Computed properties of Sr2PtAuAl12 (I4/mmm)

This crystal was built from SrPtAl6 (P4/mmm) by replacing 50% of the Pt by Au in an ordered pattern.

How was it computed?
Our DFT code relaxed the cell in r2SCAN, with our DFT code's soft PAW datasets, plane waves to 500 eV, Gaussian smearing of 0.1 eV. A copy was also relaxed with the hybrid HSE06 (our DFT code) and PBEsol (Quantum ESPRESSO).

Computing times, on virtual CPUs of a shared AMD EPYC server
Method | k-points | One run
r2SCAN (our DFT code) | 5×5×5 | 40 s on 1 CPU
r2SCAN (VASP) | 5×5×5 | not given
PBEsol (Quantum ESPRESSO) | 5×5×5 | not given
r2SCAN-L (VASP) | 5×5×5 | not given
r2SCAN+SOC (our DFT code) | 5×5×5 | 3.5 min on 8 CPUs
HSE06 (our DFT code) | 5×5×5 | 54 s on 6 CPUs
HSEsol+SOC (our DFT code) | 5×5×5 | 4.3 min on 16 CPUs
One run is the wall time to compute the 16-atom cell from scratch, at fixed geometry with those k-points, plus any analysis of its bands, orbitals and charges, which differs between methods.

HSE06 tends to make a metal's bands too wide and its moments too large, so a GGA is often nearer to measurement. The density of states is a broadened average over interpolated bands, and can be 20% or more from the value at the Fermi level itself.

What does the calculation predict?
Formation energy (eV/atom): r2SCAN gives −0.454, HSE06 gives −0.454, PBEsol gives −0.401
Volume per atom (Å³): r2SCAN gives 20.19, HSE06 gives 20.19, PBEsol gives 19.91
Bulk modulus (GPa): HSE06 gives 78
Density of states within 0.4 eV of E_F (states/eV per atom): r2SCAN gives 0.23, HSE06 gives 0.21, PBEsol gives 0.25

It has no band gap in r2SCAN. It has none in HSE06 or HSEsol+SOC either.

What is known of its stability?
At 0 K, HSE06 finds no imaginary vibration at the zone centre. Its r2SCAN energy of mixing from SrPtAl6 and SrAuAl6 in the P4/mmm structure is −8 meV/atom.

Where are the atoms?
The crystal is tetragonal (I4/mmm). Its primitive cell in POSCAR format:
Sr2PtAuAl12
1.0
-4.3395 4.3395 0
-4.3395 -4.3395 0
4.3395 0 8.5785
Al Sr Au Pt
12 2 1 1
Direct
0.0757 0.5757 0.1513
0.5757 0.0757 0.1513
0.4243 0.9243 0.8487
0.9243 0.4243 0.8487
0.422 0.9118 0.3337
0.9118 0.422 0.3337
0.5882 0.078 0.6663
0.078 0.5882 0.6663
0.9118 0.9118 0.3337
0.422 0.422 0.3337
0.078 0.078 0.6663
0.5882 0.5882 0.6663
0.0018 0.0018 0.0036
0.4982 0.4982 0.9964
0.25 0.25 0.5
0.75 0.75 0.5